Relaxed structures: Y6In3O2

In Y6In3O2, every In atom was replaced by Al or Ga. Each began in the structure of Y6In3O2, and the atoms and the lattice relaxed within its symmetry.

Y6In3O2 (I4/mmm), relaxed in rMS-RPBEl (VASP):
{"group": "I4/mmm", "cell": {"a": 4.713, "c": 24.672}, "sites": [["In", "2a", 0, 0, 0], ["In", "4e", 0, 0, 0.175], ["O", "4e", 0, 0, 0.3994], ["Y", "4e", 0, 0, 0.3044], ["Y", "8g", 0, 0.5, 0.0846]]}

Y6Al3O2 (I4/mmm), relaxed in PBEsol (our DFT code):
{"group": "I4/mmm", "cell": {"a": 4.6, "c": 23.636}, "sites": [["Al", "2a", 0, 0, 0], ["Al", "4e", 0, 0, 0.1725], ["O", "4e", 0, 0, 0.3996], ["Y", "4e", 0, 0, 0.303], ["Y", "8g", 0, 0.5, 0.0835]]}

Y6Ga3O2 (I4/mmm), relaxed in PBEsol (our DFT code):
{"group": "I4/mmm", "cell": {"a": 4.571, "c": 22.882}, "sites": [["Ga", "2a", 0, 0, 0], ["Ga", "4e", 0, 0, 0.171], ["O", "4e", 0, 0, 0.3993], ["Y", "4e", 0, 0, 0.2994], ["Y", "8g", 0, 0.5, 0.0828]]}

Y6Ga3O2 (I4/mmm), relaxed in rMS-RPBEl (VASP):
{"group": "I4/mmm", "cell": {"a": 4.642, "c": 23.205}, "sites": [["Ga", "2a", 0, 0, 0], ["Ga", "4e", 0, 0, 0.1712], ["O", "4e", 0, 0, 0.3995], ["Y", "4e", 0, 0, 0.2997], ["Y", "8g", 0, 0.5, 0.0828]]}

Y6Ga3O2 (I4/mmm), relaxed in HSE06 (our DFT code):
{"group": "I4/mmm", "cell": {"a": 4.622, "c": 23.132}, "sites": [["Ga", "2a", 0, 0, 0], ["Ga", "4e", 0, 0, 0.1711], ["O", "4e", 0, 0, 0.3997], ["Y", "4e", 0, 0, 0.3002], ["Y", "8g", 0, 0.5, 0.083]]}

Y6Al3O2 (I4/mmm), held on the lattice of Y6In3O2, relaxed in r2SCAN (our DFT code):
{"group": "I4/mmm", "cell": {"a": 4.686, "c": 24.659}, "sites": [["Al", "2a", 0, 0, 0], ["Al", "4e", 0, 0, 0.1729], ["O", "4e", 0, 0, 0.3999], ["Y", "4e", 0, 0, 0.3055], ["Y", "8g", 0, 0.5, 0.0842]]}

Y6Al3O2 (I4/mmm), held on the lattice of Y6In3O2, relaxed in PBEsol (our DFT code):
{"group": "I4/mmm", "cell": {"a": 4.634, "c": 24.382}, "sites": [["Al", "2a", 0, 0, 0], ["Al", "4e", 0, 0, 0.1729], ["O", "4e", 0, 0, 0.3994], ["Y", "4e", 0, 0, 0.3047], ["Y", "8g", 0, 0.5, 0.0842]]}
